Relaxed structures: BaPtN

In BaPtN, every Ba atom was replaced by Ca or Pb. Each began in the structure of BaPtN, and the atoms and the lattice relaxed within its symmetry.

BaPtN (P42/mmc), relaxed in LAK (VASP):
{"group": "P4_2/mmc", "cell": {"a": 3.918, "c": 8.547}, "sites": [["Ba", "2e", 0, 0, 0.25], ["N", "2c", 0, 0.5, 0], ["Pt", "2b", 0.5, 0.5, 0]]}

BaPtN (P42/mmc), relaxed in r2SCAN-L (VASP):
{"group": "P4_2/mmc", "cell": {"a": 3.89, "c": 8.369}, "sites": [["Ba", "2e", 0, 0, 0.25], ["N", "2c", 0, 0.5, 0], ["Pt", "2b", 0.5, 0.5, 0]]}

BaPtN (P42/mmc), relaxed in LDA (SIESTA):
{"group": "P4_2/mmc", "cell": {"a": 3.82, "c": 8.228}, "sites": [["Ba", "2e", 0, 0, 0.25], ["N", "2c", 0, 0.5, 0], ["Pt", "2b", 0.5, 0.5, 0]]}

CaPtN (P42/mmc), relaxed in PBEsol (VASP):
{"group": "P4_2/mmc", "cell": {"a": 3.762, "c": 6.975}, "sites": [["Ca", "2e", 0, 0, 0.25], ["N", "2c", 0, 0.5, 0], ["Pt", "2b", 0.5, 0.5, 0]]}

CaPtN (P42/mmc), relaxed in LAK (VASP):
{"group": "P4_2/mmc", "cell": {"a": 3.819, "c": 7.181}, "sites": [["Ca", "2e", 0, 0, 0.25], ["N", "2c", 0, 0.5, 0], ["Pt", "2b", 0.5, 0.5, 0]]}

CaPtN (P42/mmc), relaxed in r2SCAN-L (VASP):
{"group": "P4_2/mmc", "cell": {"a": 3.802, "c": 7.028}, "sites": [["Ca", "2e", 0, 0, 0.25], ["N", "2c", 0, 0.5, 0], ["Pt", "2b", 0.5, 0.5, 0]]}

PbPtN (P42/mmc), relaxed in PBEsol (VASP) (doubtful: two programs disagree under PBEsol):
{"group": "P4_2/mmc", "cell": {"a": 3.739, "c": 8.103}, "sites": [["N", "2c", 0, 0.5, 0], ["Pb", "2e", 0, 0, 0.25], ["Pt", "2b", 0.5, 0.5, 0]]}

PbPtN (P42/mmc), relaxed in LAK (VASP):
{"group": "P4_2/mmc", "cell": {"a": 3.792, "c": 8.608}, "sites": [["N", "2c", 0, 0.5, 0], ["Pb", "2e", 0, 0, 0.25], ["Pt", "2b", 0.5, 0.5, 0]]}

PbPtN (P42/mmc), relaxed in r2SCAN-L (VASP):
{"group": "P4_2/mmc", "cell": {"a": 3.797, "c": 8.114}, "sites": [["N", "2c", 0, 0.5, 0], ["Pb", "2e", 0, 0, 0.25], ["Pt", "2b", 0.5, 0.5, 0]]}

PbPtN (P42/mmc), relaxed in HSE06 (VASP):
{"group": "P4_2/mmc", "cell": {"a": 3.773, "c": 8.006}, "sites": [["N", "2c", 0, 0.5, 0], ["Pb", "2e", 0, 0, 0.25], ["Pt", "2b", 0.5, 0.5, 0]]}

PbPtN (P42/mmc), relaxed in LDA (SIESTA):
{"group": "P4_2/mmc", "cell": {"a": 3.744, "c": 7.946}, "sites": [["N", "2c", 0, 0.5, 0], ["Pb", "2e", 0, 0, 0.25], ["Pt", "2b", 0.5, 0.5, 0]]}

CaPtN (P42/mmc), held on the lattice of BaPtN, relaxed in r2SCAN (VASP):
{"group": "P4_2/mmc", "cell": {"a": 3.862, "c": 8.434}, "sites": [["Ca", "2e", 0, 0, 0.25], ["N", "2c", 0, 0.5, 0], ["Pt", "2b", 0.5, 0.5, 0]]}

CaPtN (P42/mmc), held on the lattice of BaPtN, relaxed in PBEsol (VASP):
{"group": "P4_2/mmc", "cell": {"a": 3.828, "c": 8.317}, "sites": [["Ca", "2e", 0, 0, 0.25], ["N", "2c", 0, 0.5, 0], ["Pt", "2b", 0.5, 0.5, 0]]}

CaPtN (P42/mmc), held on the lattice of BaPtN, relaxed in LAK (VASP):
{"group": "P4_2/mmc", "cell": {"a": 3.918, "c": 8.547}, "sites": [["Ca", "2e", 0, 0, 0.25], ["N", "2c", 0, 0.5, 0], ["Pt", "2b", 0.5, 0.5, 0]]}

CaPtN (P42/mmc), held on the lattice of BaPtN, relaxed in r2SCAN-L (VASP):
{"group": "P4_2/mmc", "cell": {"a": 3.89, "c": 8.369}, "sites": [["Ca", "2e", 0, 0, 0.25], ["N", "2c", 0, 0.5, 0], ["Pt", "2b", 0.5, 0.5, 0]]}
